Trigonal SrMg4AgZn2 from first principles

The starting structure is a calculated one from the Alexandria database (agm004798980).

How was it computed?
The geometry is from r2SCAN (our DFT code, 500 eV cutoff) under symmetry constraints. Values from PBEsol (our DFT code), the machine-learned potential PET-MAD-S 1.6 and the hybrid HSE06 (our DFT code) follow a separate relaxation.

Computing times, on virtual CPUs of a shared AMD EPYC server
Method | k-points | One run
r2SCAN (our DFT code) | 9×9×9 | 87 s on 1 CPU
r2SCAN (VASP) | 9×9×9 | not given
PBEsol (our DFT code) | 9×9×9 | 62 s on 1 CPU
r2SCAN-L (VASP) | 9×9×9 | not given
r2SCAN+SOC (our DFT code) | 9×9×9 | 92 s on 2 CPUs
HSE06 (our DFT code) | 9×9×9 | 33 s on 16 CPUs
PET-MAD-S 1.6 | n/a | under 1 s on 1 CPU
One run is the wall time to compute the 8-atom cell from scratch, at fixed geometry with those k-points, plus any analysis of its bands, orbitals and charges, which differs between methods.

HSE06 tends to make a metal's bands too wide and its moments too large, so a GGA is often nearer to measurement. The density of states is a broadened average over interpolated bands, and can be 20% or more from the value at the Fermi level itself. The k-mesh alone can make changes of about 3% in the density of states, so its trend here is hardly resolved.

Where are the atoms?
data_SrMg4AgZn2
_symmetry_space_group_name_H-M 'R-3m'
_symmetry_Int_Tables_number 166
_cell_length_a 4.663
_cell_length_b 4.663
_cell_length_c 29.274
_cell_angle_alpha 90
_cell_angle_beta 90
_cell_angle_gamma 120
loop_
_atom_site_label
_atom_site_fract_x
_atom_site_fract_y
_atom_site_fract_z
Mg1 0 0 0.1344
Mg2 0 0 0.4094
Zn1 0 0 0.2453
Sr1 0 0 0
Ag1 0 0 0.5

What does the calculation predict?
Method | Formation energy (eV/atom) | Bulk modulus (GPa) | Density of states within 0.4 eV of E_F (states/eV per atom) | Shear modulus (GPa)
r2SCAN | −0.078 | n/a | 0.40 | n/a
PBEsol | −0.080 | 37 | 0.43 | 19
PET-MAD-S 1.6 | −0.087 | 36 | n/a | 17
HSE06 | −0.078 | 34 | 0.37 | 20

What is known of its stability?
At 0 K, PBEsol finds no imaginary vibration at the zone centre, though PET-MAD-S 1.6 finds a vibration that is very soft or unstable.